Relaxed structures: Cd3ZnSe3Te

In Cd3ZnSe3Te, one Zn atom in 4 was replaced by In, Au or Hg. All runs used one cell of 32 atoms, in which the atoms and the lattice relaxed.

In substituting for Zn in Cd3ZnSe3Te (Pm), 1 in 4, relaxed in r2SCAN:
32
Lattice="-7.1427 0 -7.5403 7.1771 0 -7.5725 7.1599 -8.7378 -0.0161" pbc="T T T"
Se 2.766 -2.209 -13.84
Cd 3.653 -4.375 -12.558
Se -0.774 0 -12.498
Zn 7.246 -4.395 -10.215
Zn 0.086 -4.343 -10.198
Zn 0.086 0 -10.189
Se 2.546 -4.387 -10.123
Se -4.451 0 -10.079
Se 2.562 0 -10.12
Te 6.362 -6.558 -8.958
Cd 10.535 -6.539 -8.864
Te -0.798 -2.18 -8.942
Cd 3.524 -6.506 -8.83
Te 6.253 -2.311 -8.847
Cd -3.636 -2.232 -8.813
Cd 3.375 -2.199 -8.848
Se 9.916 -6.559 -6.276
Se 2.749 -6.528 -6.284
Cd 7.254 -6.519 -6.259
Se 2.756 -2.178 -6.26
Cd 0.094 -2.219 -6.243
Cd 7.254 -2.215 -6.157
Cd 0.094 -6.523 -6.141
Se -0.897 0 -5.07
Cd 3.636 -4.363 -5.002
Cd -3.604 0 -5.025
Cd 3.689 0 -5.045
Se 6.32 -4.396 -4.935
Se -0.839 -4.342 -4.919
Se 2.529 -4.35 -2.566
In 0.045 0 -2.603
Te 6.236 -6.426 -1.291

In substituting for Zn in Cd3ZnSe3Te (Pm), 1 in 4, relaxed in PBEsol:
32
Lattice="-7.0664 0 -7.4855 7.0951 0 -7.5126 7.0807 -8.6717 -0.0135" pbc="T T T"
Se 2.734 -2.187 -13.731
Cd 3.606 -4.338 -12.463
Se -0.783 0 -12.401
Zn 7.164 -4.368 -10.137
Zn 0.083 -4.304 -10.124
Zn 0.073 0 -10.107
Se 2.527 -4.349 -10.044
Se -4.403 0 -10.005
Se 2.535 0 -10.04
Te 6.283 -6.508 -8.882
Te -0.798 -2.163 -8.869
Cd 3.471 -6.456 -8.76
Cd 10.424 -6.495 -8.795
Te 6.19 -2.301 -8.774
Cd 3.343 -2.177 -8.781
Cd -3.61 -2.216 -8.746
Se 2.719 -6.485 -6.232
Cd 7.171 -6.464 -6.211
Se 9.809 -6.504 -6.229
Cd 0.09 -2.208 -6.198
Se 2.728 -2.168 -6.216
Cd 0.087 -6.483 -6.094
Cd 7.168 -2.188 -6.107
Cd 3.591 -4.334 -4.964
Cd -3.561 0 -4.981
Se -0.879 0 -5.039
Cd 3.627 0 -5.012
Se 6.25 -4.358 -4.902
Se -0.831 -4.314 -4.888
In 0.033 0 -2.579
Se 2.512 -4.323 -2.545
Te 6.176 -6.371 -1.275

In substituting for Zn in Cd3ZnSe3Te (Pm), 1 in 4, relaxed in HSE06:
32
Lattice="-7.155 0 -7.5668 7.1802 0 -7.5903 7.1676 -8.7508 -0.0118" pbc="T T T"
Se 2.753 -2.214 -13.879
Cd 3.645 -4.383 -12.598
Se -0.785 0 -12.541
Zn 0.081 -4.358 -10.225
Zn 7.248 -4.393 -10.237
Zn 0.082 0 -10.218
Se 2.559 -4.395 -10.149
Se -4.446 0 -10.111
Se 2.575 0 -10.15
Te 6.364 -6.564 -8.975
Te -0.803 -2.186 -8.963
Cd 10.548 -6.547 -8.88
Te 6.25 -2.313 -8.853
Cd 3.38 -2.204 -8.868
Cd 3.526 -6.521 -8.849
Cd -3.642 -2.23 -8.838
Se 9.917 -6.571 -6.29
Se 2.741 -6.537 -6.301
Cd 7.25 -6.532 -6.278
Cd 0.083 -2.219 -6.266
Se 2.749 -2.179 -6.279
Cd 0.083 -6.531 -6.162
Cd 7.251 -2.22 -6.173
Cd -3.611 0 -5.051
Se -0.907 0 -5.1
Cd 3.687 0 -5.054
Cd 3.632 -4.367 -5.019
Se 6.321 -4.404 -4.95
Se -0.847 -4.346 -4.938
Se 2.546 -4.356 -2.57
In 0.042 0 -2.616
Te 6.238 -6.437 -1.275

Au substituting for Zn in Cd3ZnSe3Te (Pm), 1 in 4, relaxed in r2SCAN:
32
Lattice="-7.1219 0 -7.52 7.155 0 -7.5511 7.1385 -8.5995 -0.0155" pbc="T T T"
Se 2.741 -2.172 -13.819
Cd 3.638 -4.308 -12.525
Se -0.773 0 -12.458
Zn 0.084 -4.337 -10.16
Zn 7.222 -4.263 -10.175
Zn 0.091 0 -10.164
Se 2.538 -4.328 -10.097
Se -4.472 0 -10.081
Se 2.55 0 -10.11
Te 6.346 -6.43 -8.909
Te -0.793 -2.17 -8.894
Te 6.244 -2.186 -8.852
Cd 3.513 -6.459 -8.822
Cd 10.554 -6.436 -8.839
Cd 3.416 -2.164 -8.824
Cd -3.625 -2.141 -8.807
Se 9.87 -6.462 -6.273
Se 2.725 -6.427 -6.283
Se 2.731 -2.137 -6.257
Cd 7.21 -6.475 -6.207
Cd 0.07 -6.418 -6.184
Cd 7.209 -2.182 -6.199
Cd 0.072 -2.125 -6.191
Cd 3.621 -4.292 -4.989
Cd -3.539 0 -5.015
Se -0.896 0 -4.978
Cd 3.678 0 -4.985
Se -0.842 -4.272 -4.896
Se 6.297 -4.328 -4.912
Se 2.521 -4.271 -2.562
Au 0.061 0 -2.543
Te 6.228 -6.414 -1.316

Au substituting for Zn in Cd3ZnSe3Te (Pm), 1 in 4, relaxed in PBEsol:
32
Lattice="-7.0676 0 -7.4539 7.0905 0 -7.4753 7.0791 -8.5271 -0.0107" pbc="T T T"
Se 2.706 -2.155 -13.686
Cd 3.598 -4.271 -12.404
Se -0.776 0 -12.347
Zn 0.075 -4.301 -10.06
Zn 7.154 -4.226 -10.071
Zn 0.088 0 -10.068
Se 2.516 -4.293 -9.995
Se -4.459 0 -9.981
Se 2.531 0 -10.006
Te 6.288 -6.378 -8.82
Te 6.19 -2.162 -8.768
Te -0.791 -2.149 -8.809
Cd 3.485 -6.406 -8.736
Cd 10.471 -6.378 -8.744
Cd -3.594 -2.121 -8.725
Cd 3.392 -2.149 -8.733
Se 2.694 -6.372 -6.222
Se 9.783 -6.411 -6.201
Se 2.703 -2.116 -6.191
Cd 0.061 -6.361 -6.132
Cd 7.146 -6.418 -6.148
Cd 7.14 -2.166 -6.143
Cd 0.067 -2.109 -6.137
Cd -3.522 0 -4.971
Cd 3.587 -4.256 -4.939
Se 6.237 -4.293 -4.865
Se -0.842 -4.234 -4.854
Se -0.898 0 -4.933
Cd 3.646 0 -4.925
Se 2.504 -4.235 -2.53
Au 0.05 0 -2.55
Te 6.179 -6.365 -1.304

Au substituting for Zn in Cd3ZnSe3Te (Pm), 1 in 4, relaxed in HSE06:
32
Lattice="-7.1366 0 -7.5951 7.1671 0 -7.624 7.1518 -8.5656 -0.0145" pbc="T T T"
Se 2.743 -2.161 -13.962
Cd 3.639 -4.288 -12.65
Se -0.793 0 -12.558
Zn 0.091 -4.347 -10.271
Zn 7.243 -4.218 -10.285
Zn 0.086 0 -10.256
Se 2.562 -4.31 -10.203
Se -4.489 0 -10.193
Se 2.563 0 -10.224
Te 6.348 -6.381 -8.982
Te -0.804 -2.185 -8.967
Cd 3.51 -6.441 -8.901
Cd 10.569 -6.418 -8.919
Cd -3.641 -2.124 -8.886
Cd 3.417 -2.147 -8.905
Te 6.259 -2.139 -8.895
Se 2.728 -6.405 -6.352
Cd 7.228 -6.444 -6.284
Se 9.89 -6.434 -6.348
Cd 0.076 -2.122 -6.269
Se 2.738 -2.132 -6.333
Cd 0.072 -6.4 -6.219
Cd 7.224 -2.166 -6.233
Cd -3.535 0 -5.07
Se -0.891 0 -5.05
Cd 3.624 -4.277 -5.04
Se 6.305 -4.318 -4.957
Cd 3.665 0 -5.027
Se -0.847 -4.248 -4.943
Se 2.547 -4.255 -2.594
Au 0.036 0 -2.616
Te 6.244 -6.427 -1.286

Hg substituting for Zn in Cd3ZnSe3Te (Pm), 1 in 4, relaxed in r2SCAN:
32
Lattice="-7.0944 0 -7.5108 7.1295 0 -7.5438 7.112 -8.7188 -0.0165" pbc="T T T"
Se 2.751 -2.202 -13.79
Cd 3.631 -4.365 -12.512
Se -0.767 0 -12.457
Zn 7.192 -4.379 -10.165
Zn 0.089 0 -10.151
Se 2.539 -4.377 -10.079
Zn 0.08 -4.34 -10.148
Se 2.561 0 -10.085
Se -4.425 0 -10.046
Te 6.326 -6.548 -8.928
Te -0.786 -2.171 -8.911
Cd 3.494 -6.526 -8.815
Cd 10.499 -6.525 -8.83
Te 6.218 -2.331 -8.813
Cd -3.618 -2.193 -8.799
Cd 3.387 -2.194 -8.813
Se 2.734 -6.517 -6.262
Se 9.844 -6.546 -6.252
Cd 7.182 -6.529 -6.226
Cd 0.07 -2.189 -6.21
Se 2.732 -2.173 -6.236
Cd 7.19 -2.209 -6.163
Cd 0.078 -6.51 -6.147
Se -0.884 0 -5.062
Cd 3.613 -4.354 -4.984
Cd -3.54 0 -5.009
Cd 3.651 0 -4.997
Se 6.286 -4.383 -4.919
Se -0.825 -4.335 -4.902
Se 2.521 -4.341 -2.552
Hg -0.023 0 -2.523
Te 6.201 -6.387 -1.285

Hg substituting for Zn in Cd3ZnSe3Te (Pm), 1 in 4, relaxed in PBEsol:
32
Lattice="-7.0391 0 -7.4501 7.0672 0 -7.4765 7.0532 -8.642 -0.0132" pbc="T T T"
Se 2.72 -2.181 -13.671
Cd 3.594 -4.326 -12.405
Se -0.77 0 -12.354
Zn 0.074 -4.304 -10.061
Zn 7.127 -4.338 -10.074
Zn 0.082 0 -10.063
Se 2.518 -4.339 -9.991
Se -4.394 0 -9.96
Se 2.538 0 -9.995
Te 6.269 -6.489 -8.846
Te -0.784 -2.153 -8.832
Cd 3.465 -6.468 -8.737
Cd 10.413 -6.467 -8.749
Te 6.163 -2.307 -8.733
Cd -3.588 -2.174 -8.724
Cd 3.36 -2.175 -8.736
Se 2.706 -6.461 -6.208
Cd 7.119 -6.47 -6.173
Se 9.759 -6.488 -6.194
Cd 0.066 -2.172 -6.159
Se 2.706 -2.154 -6.181
Cd 0.073 -6.453 -6.097
Cd 7.126 -2.189 -6.11
Cd -3.515 0 -4.967
Se -0.88 0 -5.02
Cd 3.618 0 -4.953
Se -0.824 -4.297 -4.865
Cd 3.58 -4.316 -4.941
Se 6.229 -4.345 -4.878
Se 2.504 -4.303 -2.527
Hg -0.02 0 -2.511
Te 6.149 -6.335 -1.27

Hg substituting for Zn in Cd3ZnSe3Te (Pm), 1 in 4, relaxed in HSE06:
32
Lattice="-7.1088 0 -7.5326 7.1383 0 -7.5604 7.1235 -8.7374 -0.0139" pbc="T T T"
Se 2.747 -2.203 -13.822
Cd 3.627 -4.373 -12.546
Se -0.781 0 -12.494
Zn 0.077 -4.351 -10.174
Zn 7.201 -4.386 -10.188
Zn 0.083 0 -10.175
Se 2.552 -4.384 -10.102
Se -4.435 0 -10.072
Se 2.57 0 -10.107
Te 6.326 -6.56 -8.937
Te -0.797 -2.178 -8.923
Cd 3.492 -6.54 -8.833
Cd 10.521 -6.541 -8.846
Te 6.231 -2.319 -8.835
Cd -3.631 -2.197 -8.819
Cd 3.397 -2.197 -8.832
Se 9.856 -6.558 -6.267
Se 2.732 -6.534 -6.275
Se 2.732 -2.179 -6.253
Cd 0.073 -6.527 -6.167
Cd 7.19 -6.544 -6.238
Cd 0.066 -2.193 -6.224
Cd 7.196 -2.21 -6.181
Se -0.885 0 -5.068
Cd 3.613 -4.364 -4.999
Cd -3.547 0 -5.022
Cd 3.647 0 -5.011
Se 6.292 -4.39 -4.938
Se -0.832 -4.348 -4.924
Se 2.537 -4.353 -2.555
Hg -0.012 0 -2.542
Te 6.217 -6.419 -1.288
